Relaxed structures: Pt2PdAl

In Pt2PdAl, one Al atom in 8 was replaced by Zn, Ga or Hg. All runs used one cell of 32 atoms, in which the atoms and the lattice relaxed.

Pt2PdAl (P4/mbm), relaxed in r2SCAN+SOC:
{"group": "P4/mbm", "cell": {"a": 5.351, "c": 4.126}, "sites": [["Al", "2c", 0, 0.5, 0.5], ["Pd", "2b", 0, 0, 0.5], ["Pt", "4g", 0.1895, 0.6895, 0]]}

Pt2PdAl (P4/mbm), relaxed in HSE06:
{"group": "P4/mbm", "cell": {"a": 5.356, "c": 4.105}, "sites": [["Al", "2c", 0, 0.5, 0.5], ["Pd", "2b", 0, 0, 0.5], ["Pt", "4g", 0.1894, 0.6894, 0]]}

Zn substituting for Al in Pt2PdAl (P4/mbm), 1 in 8, relaxed in r2SCAN:
{"group": "Fmmm", "cell": {"a": 8.318, "b": 15.072, "c": 15.111}, "sites": [["Al", "4b", 0, 0, 0.5], ["Al", "8c", 0, 0.25, 0.25], ["Al", "8h", 0, 0.2479, 0.5], ["Al", "8i", 0, 0, 0.2489], ["Pd", "16m", 0, 0.1252, 0.3734], ["Pd", "16m", 0, 0.1263, 0.125], ["Pt", "16j", 0.25, 0.25, 0.0938], ["Pt", "16k", 0.25, 0.1561, 0.25], ["Pt", "16n", 0.2497, 0, 0.3442], ["Pt", "16o", 0.2451, 0.0941, 0.5], ["Zn", "4a", 0, 0, 0]]}

Zn substituting for Al in Pt2PdAl (P4/mbm), 1 in 8, relaxed in PBEsol:
{"group": "Fmmm", "cell": {"a": 8.305, "b": 14.974, "c": 15.006}, "sites": [["Al", "4b", 0, 0, 0.5], ["Al", "8c", 0, 0.25, 0.25], ["Al", "8h", 0, 0.2489, 0.5], ["Al", "8i", 0, 0, 0.2492], ["Pd", "16m", 0, 0.1251, 0.3738], ["Pd", "16m", 0, 0.126, 0.1251], ["Pt", "16j", 0.25, 0.25, 0.0948], ["Pt", "16k", 0.25, 0.1552, 0.25], ["Pt", "16n", 0.2498, 0, 0.3451], ["Pt", "16o", 0.246, 0.095, 0.5], ["Zn", "4a", 0, 0, 0]]}

Zn substituting for Al in Pt2PdAl (P4/mbm), 1 in 8, relaxed in r2SCAN+SOC:
{"group": "Fmmm", "cell": {"a": 8.335, "b": 15.053, "c": 15.071}, "sites": [["Al", "4b", 0, 0, 0.5], ["Al", "8c", 0, 0.25, 0.25], ["Al", "8h", 0, 0.2483, 0.5], ["Al", "8i", 0, 0, 0.2489], ["Pd", "16m", 0, 0.1252, 0.3735], ["Pd", "16m", 0, 0.1263, 0.1251], ["Pt", "16j", 0.25, 0.25, 0.0939], ["Pt", "16k", 0.25, 0.156, 0.25], ["Pt", "16n", 0.2497, 0, 0.3443], ["Pt", "16o", 0.2454, 0.0942, 0.5], ["Zn", "4a", 0, 0, 0]]}

Zn substituting for Al in Pt2PdAl (P4/mbm), 1 in 8, relaxed in HSE06:
{"group": "Fmmm", "cell": {"a": 8.327, "b": 14.884, "c": 15.213}, "sites": [["Al", "4b", 0, 0, 0.5], ["Al", "8c", 0, 0.25, 0.25], ["Al", "8h", 0, 0.2485, 0.5], ["Al", "8i", 0, 0, 0.249], ["Pd", "16m", 0, 0.1253, 0.3731], ["Pd", "16m", 0, 0.1266, 0.1253], ["Pt", "16j", 0.25, 0.25, 0.0941], ["Pt", "16k", 0.25, 0.1567, 0.25], ["Pt", "16n", 0.2499, 0, 0.1554], ["Pt", "16o", 0.2441, 0.0937, 0.5], ["Zn", "4a", 0, 0, 0]]}

Ga substituting for Al in Pt2PdAl (P4/mbm), 1 in 8, relaxed in r2SCAN:
{"group": "Fmmm", "cell": {"a": 8.232, "b": 15.153, "c": 15.208}, "sites": [["Al", "4b", 0, 0, 0.5], ["Al", "8c", 0, 0.25, 0.25], ["Al", "8h", 0, 0.2473, 0.5], ["Al", "8i", 0, 0, 0.2489], ["Ga", "4a", 0, 0, 0], ["Pd", "16m", 0, 0.1252, 0.1254], ["Pd", "16m", 0, 0.1253, 0.3746], ["Pt", "16j", 0.25, 0.25, 0.095], ["Pt", "16k", 0.25, 0.1552, 0.25], ["Pt", "16n", 0.2479, 0, 0.3447], ["Pt", "16o", 0.2482, 0.095, 0.5]]}

Ga substituting for Al in Pt2PdAl (P4/mbm), 1 in 8, relaxed in PBEsol:
{"group": "Fmmm", "cell": {"a": 8.215, "b": 15.055, "c": 15.106}, "sites": [["Al", "4b", 0, 0, 0.5], ["Al", "8c", 0, 0.25, 0.25], ["Al", "8h", 0, 0.2485, 0.5], ["Al", "8i", 0, 0, 0.2493], ["Ga", "4a", 0, 0, 0], ["Pd", "16m", 0, 0.1251, 0.1254], ["Pd", "16m", 0, 0.1252, 0.3748], ["Pt", "16j", 0.25, 0.25, 0.0963], ["Pt", "16k", 0.25, 0.1539, 0.25], ["Pt", "16n", 0.2482, 0, 0.3459], ["Pt", "16o", 0.2486, 0.0963, 0.5]]}

Ga substituting for Al in Pt2PdAl (P4/mbm), 1 in 8, relaxed in r2SCAN+SOC:
{"group": "Fmmm", "cell": {"a": 8.268, "b": 15.111, "c": 15.159}, "sites": [["Al", "4b", 0, 0, 0.5], ["Al", "8c", 0, 0.25, 0.25], ["Al", "8h", 0, 0.2476, 0.5], ["Al", "8i", 0, 0, 0.249], ["Ga", "4a", 0, 0, 0], ["Pd", "16m", 0, 0.1252, 0.1254], ["Pd", "16m", 0, 0.1252, 0.3746], ["Pt", "16j", 0.25, 0.25, 0.0947], ["Pt", "16k", 0.25, 0.1555, 0.25], ["Pt", "16n", 0.248, 0, 0.3443], ["Pt", "16o", 0.2483, 0.0947, 0.5]]}

Ga substituting for Al in Pt2PdAl (P4/mbm), 1 in 8, relaxed in HSE06:
{"group": "Fmmm", "cell": {"a": 8.256, "b": 14.983, "c": 15.256}, "sites": [["Al", "4b", 0, 0, 0.5], ["Al", "8c", 0, 0.25, 0.25], ["Al", "8h", 0, 0.2478, 0.5], ["Al", "8i", 0, 0, 0.2493], ["Ga", "4a", 0, 0, 0], ["Pd", "16m", 0, 0.1252, 0.3744], ["Pd", "16m", 0, 0.1253, 0.1253], ["Pt", "16j", 0.25, 0.25, 0.0946], ["Pt", "16k", 0.25, 0.1564, 0.25], ["Pt", "16n", 0.2486, 0, 0.3443], ["Pt", "16o", 0.2476, 0.0941, 0.5]]}

Hg substituting for Al in Pt2PdAl (P4/mbm), 1 in 8, relaxed in r2SCAN:
{"group": "Fmmm", "cell": {"a": 8.396, "b": 15.019, "c": 15.266}, "sites": [["Al", "4a", 0, 0, 0], ["Al", "8c", 0, 0.25, 0.25], ["Al", "8h", 0, 0.2456, 0.5], ["Al", "8i", 0, 0, 0.2394], ["Hg", "4b", 0, 0, 0.5], ["Pd", "16m", 0, 0.1269, 0.3694], ["Pd", "16m", 0, 0.1313, 0.1258], ["Pt", "16j", 0.25, 0.25, 0.1559], ["Pt", "16k", 0.25, 0.0941, 0.25], ["Pt", "16n", 0.2308, 0, 0.0977], ["Pt", "16o", 0.2465, 0.1562, 0]]}

Hg substituting for Al in Pt2PdAl (P4/mbm), 1 in 8, relaxed in PBEsol:
{"group": "Fmmm", "cell": {"a": 8.356, "b": 14.927, "c": 15.18}, "sites": [["Al", "4a", 0, 0, 0], ["Al", "8c", 0, 0.25, 0.25], ["Al", "8h", 0, 0.2464, 0.5], ["Al", "8i", 0, 0, 0.2432], ["Hg", "4b", 0, 0, 0.5], ["Pd", "16m", 0, 0.1268, 0.3699], ["Pd", "16m", 0, 0.1301, 0.1256], ["Pt", "16j", 0.25, 0.25, 0.1546], ["Pt", "16k", 0.25, 0.0956, 0.25], ["Pt", "16n", 0.2331, 0, 0.099], ["Pt", "16o", 0.2471, 0.1548, 0]]}

Hg substituting for Al in Pt2PdAl (P4/mbm), 1 in 8, relaxed in r2SCAN+SOC:
{"group": "Fmmm", "cell": {"a": 8.421, "b": 15.03, "c": 15.178}, "sites": [["Al", "4a", 0, 0, 0], ["Al", "8c", 0, 0.25, 0.25], ["Al", "8h", 0, 0.246, 0.5], ["Al", "8i", 0, 0, 0.2406], ["Hg", "4b", 0, 0, 0.5], ["Pd", "16m", 0, 0.1272, 0.3695], ["Pd", "16m", 0, 0.1308, 0.1257], ["Pt", "16j", 0.25, 0.25, 0.1561], ["Pt", "16k", 0.25, 0.0941, 0.25], ["Pt", "16n", 0.2318, 0, 0.0971], ["Pt", "16o", 0.2468, 0.1562, 0]]}

Hg substituting for Al in Pt2PdAl (P4/mbm), 1 in 8, relaxed in HSE06:
{"group": "Fmmm", "cell": {"a": 8.408, "b": 14.866, "c": 15.318}, "sites": [["Al", "4a", 0, 0, 0], ["Al", "8c", 0, 0.25, 0.25], ["Al", "8h", 0, 0.2455, 0.5], ["Al", "8i", 0, 0, 0.2404], ["Hg", "4b", 0, 0, 0.5], ["Pd", "16m", 0, 0.1267, 0.3692], ["Pd", "16m", 0, 0.1313, 0.1259], ["Pt", "16j", 0.25, 0.25, 0.1559], ["Pt", "16k", 0.25, 0.0935, 0.25], ["Pt", "16n", 0.231, 0, 0.0976], ["Pt", "16o", 0.2466, 0.1567, 0]]}
